Relaxed structures: Si3C2Ge

In Si3C2Ge, every Si atom was replaced by Sn or Pb. Each began in the structure of Si3C2Ge, and the atoms and the lattice relaxed within its symmetry.

Si3C2Ge (Cmc21), relaxed in PBE (VASP):
{"group": "Cmc2_1", "cell": {"a": 3.228, "b": 17.797, "c": 5.582}, "sites": [["C", "4a", 0, 0.2191, 0.6191], ["C", "4a", 0, 0.4426, 0.1314], ["Ge", "4a", 0, 0.1152, 0.1331], ["Si", "4a", 0, 0.1122, 0.5522], ["Si", "4a", 0, 0.2377, 0.9718], ["Si", "4a", 0, 0.4636, 0.4673]]}

Sn3C2Ge (Cmc21), relaxed in PBE (VASP):
{"group": "Cmc2_1", "cell": {"a": 3.803, "b": 20.089, "c": 6.341}, "sites": [["C", "4a", 0, 0.2201, 0.6164], ["C", "4a", 0, 0.4428, 0.1314], ["Ge", "4a", 0, 0.1136, 0.1308], ["Sn", "4a", 0, 0.1113, 0.5449], ["Sn", "4a", 0, 0.2352, 0.9736], ["Sn", "4a", 0, 0.4583, 0.4779]]}
